Relaxed structures: Pb3SnS4

The Sn and Pb atoms of Pb3SnS4 were arranged in different patterns on the sites that they share. All patterns used one cell of 16 atoms with 8 of these sites, and the atoms and the lattice relaxed.

Pb3SnS4 (Pmn21), relaxed in r2SCAN (VASP):
{"group": "Pmn2_1", "cell": {"a": 11.9, "b": 5.996, "c": 5.977}, "sites": [["Pb", "2a", 0, 0.2438, 0.0022], ["Pb", "4b", 0.25, 0.7558, 0.9945], ["S", "2a", 0, 0.1993, 0.486], ["S", "2a", 0, 0.7635, 0.9518], ["S", "4b", 0.2493, 0.7625, 0.5047], ["Sn", "2a", 0, 0.7622, 0.5095]]}

Pb3SnS4 (P4/mmm), Pm-3m order, relaxed in r2SCAN (VASP):
{"group": "P4/mmm", "cell": {"a": 5.931, "c": 5.957}, "sites": [["Pb", "1c", 0.5, 0.5, 0], ["Pb", "2e", 0, 0.5, 0.5], ["S", "1b", 0, 0, 0.5], ["S", "1d", 0.5, 0.5, 0.5], ["S", "2f", 0, 0.5, 0], ["Sn", "1a", 0, 0, 0]]}

Pb3SnS4 (P4/mmm), Pm-3m order, relaxed in PBEsol (GPAW):
{"group": "P4/mmm", "cell": {"a": 5.851, "c": 5.88}, "sites": [["Pb", "1c", 0.5, 0.5, 0], ["Pb", "2e", 0, 0.5, 0.5], ["S", "1b", 0, 0, 0.5], ["S", "1d", 0.5, 0.5, 0.5], ["S", "2f", 0, 0.5, 0], ["Sn", "1a", 0, 0, 0]]}

Pb3SnS4 (Pmma), relaxed in r2SCAN (VASP):
{"group": "Pmma", "cell": {"a": 5.937, "b": 5.932, "c": 12.031}, "sites": [["Pb", "2e", 0.25, 0, 0.1247], ["Pb", "2e", 0.25, 0, 0.625], ["Pb", "2f", 0.25, 0.5, 0.3808], ["S", "2e", 0.25, 0, 0.3765], ["S", "2e", 0.25, 0, 0.8785], ["S", "2f", 0.25, 0.5, 0.1068], ["S", "2f", 0.25, 0.5, 0.6127], ["Sn", "2f", 0.25, 0.5, 0.8857]]}

Pb3SnS4 (Pmma), relaxed in PBEsol (GPAW):
{"group": "Pmma", "cell": {"a": 5.851, "b": 5.85, "c": 11.758}, "sites": [["Pb", "2e", 0.25, 0, 0.1245], ["Pb", "2e", 0.25, 0, 0.6259], ["Pb", "2f", 0.25, 0.5, 0.3748], ["S", "2e", 0.25, 0, 0.3751], ["S", "2e", 0.25, 0, 0.8754], ["S", "2f", 0.25, 0.5, 0.1205], ["S", "2f", 0.25, 0.5, 0.6285], ["Sn", "2f", 0.25, 0.5, 0.8768]]}

Pb3SnS4 (P4/mmm), P4/mmm order, relaxed in r2SCAN (VASP):
{"group": "P4/mmm", "cell": {"a": 4.194, "c": 11.911}, "sites": [["Pb", "1b", 0, 0, 0.5], ["Pb", "2h", 0.5, 0.5, 0.2481], ["S", "1c", 0.5, 0.5, 0], ["S", "1d", 0.5, 0.5, 0.5], ["S", "2g", 0, 0, 0.2458], ["Sn", "1a", 0, 0, 0]]}
